Crystal record: Ti2NbAlC2 (P63mc)

This crystal was built from Ti2TaAlC2 (P63mc; itself made from Ti3AlC2 by substitution) by replacing Ta by Nb.

How was it computed?
r2SCAN: meta-GGA DFT, gave the structure
HSE06: hybrid DFT, relaxed for itself
PBEsol: plane-wave DFT, relaxed for itself

Computing times, on virtual CPUs of a shared AMD EPYC server
Method | k-points | One run
r2SCAN | 12×12×2 | 74 s on 1 CPU
PBEsol | 12×12×2 | 40 s on 1 CPU
r2SCAN+SOC | 12×12×2 | 2.6 min on 4 CPUs
HSE06 | 11×11×2 | 83 s on 6 CPUs
One run is the wall time to compute the 12-atom cell from scratch, at fixed geometry with those k-points, plus any analysis of its bands, orbitals and charges, which differs between methods.

The formation energy's elemental references include diamond-cubic C. The resistivity is only the part that phonons cause in a perfect, ordered crystal, by the Boltzmann equation with harmonic phonons and no thermal expansion. In tests, half of 74 compounds measured 1.1 to 2 times r2SCAN's value, or 1.2 to 2.1 times PBEsol's, in part from their defects. A quarter measured more, carbides often several times as much, and a few about a third less than was computed. The mean over directions is the inverse of the mean conductivity, and is near a polycrystal's value. HSE06 tends to make a metal's bands too wide and its moments too large, so a GGA is often nearer to measurement.

Where are the atoms?
Hexagonal, P63mc (No. 186), with a = 3.090 Å, c = 18.696 Å
C 2b (1/3, 2/3, 0.4338), 2b (1/3, 2/3, 0.0703)
Al 2a (0, 0, 0.2483)
Ti 2b (2/3, 1/3, 0.1275), 2a (0, 0, 0.0005)
Nb 2b (2/3, 1/3, 0.3696)

What does the calculation predict?
Property | Method and value
Formation energy (eV/atom) | r2SCAN gives −0.865, HSE06 gives −0.882, PBEsol gives −0.792
Volume per atom (Å³) | r2SCAN gives 12.89, HSE06 gives 12.70, PBEsol gives 12.65
Resistivity from phonons at 300 K (mean over directions), in μΩ cm | r2SCAN gives 36.0, PBEsol gives 34.6
Bulk modulus (GPa) | PBEsol gives 181

It has no band gap in r2SCAN, and the states at the Fermi level are mainly Ti d and Nb d. It has none in HSE06 either.

What is known of its stability?
At 0 K, r2SCAN finds no imaginary vibration in a supercell of 600 atoms.